Relaxed structures: MgPd5

Hydrostatic pressure was applied to MgPd5. The atoms and the lattice relaxed at each pressure.

MgPd5 (Cmmm), relaxed in vdW-DF-cx (SIESTA):
{"group": "Cmmm", "cell": {"a": 3.847, "b": 11.817, "c": 3.925}, "sites": [["Mg", "2a", 0, 0, 0], ["Pd", "2c", 0, 0.5, 0.5], ["Pd", "4i", 0, 0.3334, 0], ["Pd", "4j", 0, 0.1673, 0.5]]}

MgPd5 (Cmmm), at 1.5 GPa, relaxed in r2SCAN (our DFT code):
{"group": "Cmmm", "cell": {"a": 3.849, "b": 11.828, "c": 3.931}, "sites": [["Mg", "2a", 0, 0, 0], ["Pd", "2c", 0, 0.5, 0.5], ["Pd", "4i", 0, 0.3342, 0], ["Pd", "4j", 0, 0.1666, 0.5]]}

MgPd5 (Cmmm), at 1.5 GPa, relaxed in PBEsol (our DFT code):
{"group": "Cmmm", "cell": {"a": 3.845, "b": 11.717, "c": 3.891}, "sites": [["Mg", "2a", 0, 0, 0], ["Pd", "2c", 0, 0.5, 0.5], ["Pd", "4i", 0, 0.3338, 0], ["Pd", "4j", 0, 0.1672, 0.5]]}

MgPd5 (Cmmm), at 1.5 GPa, relaxed in LDA (VASP):
{"group": "Cmmm", "cell": {"a": 3.813, "b": 11.616, "c": 3.855}, "sites": [["Mg", "2a", 0, 0, 0], ["Pd", "2c", 0, 0.5, 0.5], ["Pd", "4i", 0, 0.3339, 0], ["Pd", "4j", 0, 0.1672, 0.5]]}

MgPd5 (Cmmm), at 1.5 GPa, relaxed in HSE06 (our DFT code):
{"group": "Cmmm", "cell": {"a": 3.802, "b": 11.98, "c": 3.942}, "sites": [["Mg", "2a", 0, 0, 0], ["Pd", "2c", 0, 0.5, 0.5], ["Pd", "4i", 0, 0.3338, 0], ["Pd", "4j", 0, 0.1661, 0.5]]}

MgPd5 (Cmmm), at 1.5 GPa, relaxed in vdW-DF-cx (SIESTA):
{"group": "Cmmm", "cell": {"a": 3.839, "b": 11.778, "c": 3.912}, "sites": [["Mg", "2a", 0, 0, 0], ["Pd", "2c", 0, 0.5, 0.5], ["Pd", "4i", 0, 0.3336, 0], ["Pd", "4j", 0, 0.1673, 0.5]]}

MgPd5 (Cmmm), at 3 GPa, relaxed in r2SCAN (our DFT code):
{"group": "Cmmm", "cell": {"a": 3.839, "b": 11.792, "c": 3.918}, "sites": [["Mg", "2a", 0, 0, 0], ["Pd", "2c", 0, 0.5, 0.5], ["Pd", "4i", 0, 0.3343, 0], ["Pd", "4j", 0, 0.1665, 0.5]]}

MgPd5 (Cmmm), at 3 GPa, relaxed in PBEsol (our DFT code):
{"group": "Cmmm", "cell": {"a": 3.836, "b": 11.687, "c": 3.879}, "sites": [["Mg", "2a", 0, 0, 0], ["Pd", "2c", 0, 0.5, 0.5], ["Pd", "4i", 0, 0.3339, 0], ["Pd", "4j", 0, 0.1672, 0.5]]}

MgPd5 (Cmmm), at 3 GPa, relaxed in LDA (VASP):
{"group": "Cmmm", "cell": {"a": 3.805, "b": 11.585, "c": 3.845}, "sites": [["Mg", "2a", 0, 0, 0], ["Pd", "2c", 0, 0.5, 0.5], ["Pd", "4i", 0, 0.334, 0], ["Pd", "4j", 0, 0.1671, 0.5]]}

MgPd5 (Cmmm), at 3 GPa, relaxed in HSE06 (our DFT code):
{"group": "Cmmm", "cell": {"a": 3.792, "b": 11.938, "c": 3.929}, "sites": [["Mg", "2a", 0, 0, 0], ["Pd", "2c", 0, 0.5, 0.5], ["Pd", "4i", 0, 0.3339, 0], ["Pd", "4j", 0, 0.166, 0.5]]}

MgPd5 (Cmmm), at 3 GPa, relaxed in vdW-DF-cx (SIESTA):
{"group": "Cmmm", "cell": {"a": 3.83, "b": 11.737, "c": 3.9}, "sites": [["Mg", "2a", 0, 0, 0], ["Pd", "2c", 0, 0.5, 0.5], ["Pd", "4i", 0, 0.3337, 0], ["Pd", "4j", 0, 0.1672, 0.5]]}

MgPd5 (Cmmm), at 4.5 GPa, relaxed in r2SCAN (our DFT code):
{"group": "Cmmm", "cell": {"a": 3.828, "b": 11.756, "c": 3.908}, "sites": [["Mg", "2a", 0, 0, 0], ["Pd", "2c", 0, 0.5, 0.5], ["Pd", "4i", 0, 0.3344, 0], ["Pd", "4j", 0, 0.1665, 0.5]]}

MgPd5 (Cmmm), at 4.5 GPa, relaxed in PBEsol (our DFT code):
{"group": "Cmmm", "cell": {"a": 3.826, "b": 11.651, "c": 3.869}, "sites": [["Mg", "2a", 0, 0, 0], ["Pd", "2c", 0, 0.5, 0.5], ["Pd", "4i", 0, 0.334, 0], ["Pd", "4j", 0, 0.1671, 0.5]]}

MgPd5 (Cmmm), at 4.5 GPa, relaxed in LDA (VASP):
{"group": "Cmmm", "cell": {"a": 3.796, "b": 11.557, "c": 3.835}, "sites": [["Mg", "2a", 0, 0, 0], ["Pd", "2c", 0, 0.5, 0.5], ["Pd", "4i", 0, 0.3341, 0], ["Pd", "4j", 0, 0.1671, 0.5]]}

MgPd5 (Cmmm), at 4.5 GPa, relaxed in HISS (our DFT code):
{"group": "Cmmm", "cell": {"a": 3.769, "b": 11.95, "c": 3.912}, "sites": [["Mg", "2a", 0, 0, 0], ["Pd", "2c", 0, 0.5, 0.5], ["Pd", "4i", 0, 0.3341, 0], ["Pd", "4j", 0, 0.1659, 0.5]]}

MgPd5 (Cmmm), at 4.5 GPa, relaxed in HSE06 (our DFT code):
{"group": "Cmmm", "cell": {"a": 3.781, "b": 11.9, "c": 3.917}, "sites": [["Mg", "2a", 0, 0, 0], ["Pd", "2c", 0, 0.5, 0.5], ["Pd", "4i", 0, 0.3339, 0], ["Pd", "4j", 0, 0.166, 0.5]]}

MgPd5 (Cmmm), at 4.5 GPa, relaxed in vdW-DF-cx (SIESTA):
{"group": "Cmmm", "cell": {"a": 3.82, "b": 11.703, "c": 3.889}, "sites": [["Mg", "2a", 0, 0, 0], ["Pd", "2c", 0, 0.5, 0.5], ["Pd", "4i", 0, 0.3338, 0], ["Pd", "4j", 0, 0.1672, 0.5]]}
